Relaxed structures: NiPtF6

In NiPtF6, every Ni atom was replaced by Mn, Zn or Pd. Each began in the structure of NiPtF6, and the atoms and the lattice relaxed within its symmetry.

NiPtF6 (R-3), spin-polarized, relaxed in PBE:
{"group": "R-3", "cell": {"a": 5.073, "c": 13.717}, "sites": [["F", "18f", 0.0038, 0.6426, 0.2497], ["Ni", "3a", 0, 0, 0], ["Pt", "3b", 0, 0, 0.5]]}

MnPtF6 (R-3), spin-polarized, not the ground state, relaxed in PBE:
{"group": "R-3", "cell": {"a": 5.374, "c": 13.965}, "sites": [["F", "18f", 0.0058, 0.6078, 0.2492], ["Mn", "3a", 0, 0, 0], ["Pt", "3b", 0, 0, 0.5]]}

PdPtF6 (R-3), relaxed in PBE:
{"group": "R-3", "cell": {"a": 5.265, "c": 14.407}, "sites": [["F", "18f", 0.0133, 0.3714, 0.2469], ["Pd", "3a", 0, 0, 0], ["Pt", "3b", 0, 0, 0.5]]}

ZnPtF6 (R-3), held on the lattice of NiPtF6, relaxed in PBE:
{"group": "R-3", "cell": {"a": 5.074, "c": 13.717}, "sites": [["F", "18f", 0.0102, 0.6528, 0.2489], ["Pt", "3b", 0, 0, 0.5], ["Zn", "3a", 0, 0, 0]]}
